Trigonal PbVCO from first principles

PbVCO was built from PbSnCS (P3m1; itself made from GaN by substitution) by replacing S by O, then replacing Sn by V.

Method
We optimised the atoms and lattice with plane-wave rev-vdW-DF2 in VASP, keeping the symmetry.

Computing times, on virtual CPUs of a shared server
Method | k-points | One run
rev-vdW-DF2 (VASP) | 12×12×6 | 1.8 min on 1 CPU
One run is the wall time to compute the 4-atom cell from scratch, at fixed geometry with those k-points, plus any analysis of its bands, orbitals and charges, which differs between methods.

The density of states is a broadened average over interpolated bands, and can be 20% or more from the value at the Fermi level itself. The formation energy's elemental references include diamond-cubic C. The Fermi velocity is from interpolated bands, which at times puts it 10 to 20% too low.

Structure
The crystal is trigonal (P3m1). Its primitive cell in extended XYZ format, in Å:
4
Lattice="3.2556 0 0 -1.6278 2.8194 0 0 0 6.9047" pbc="T T T"
C 0 0 6.403
O 1.628 0.94 1.751
V 1.628 0.94 0.086
Pb 0 0 3.843

Properties
Formation energy (eV/atom): rev-vdW-DF2 gives −0.505
Volume per atom (Å³): rev-vdW-DF2 gives 15.84
Density of states at E_F (states/eV per atom): rev-vdW-DF2 gives 0.21
Mean Fermi velocity (10⁵ m/s): rev-vdW-DF2 gives 5.2

It has no band gap in rev-vdW-DF2.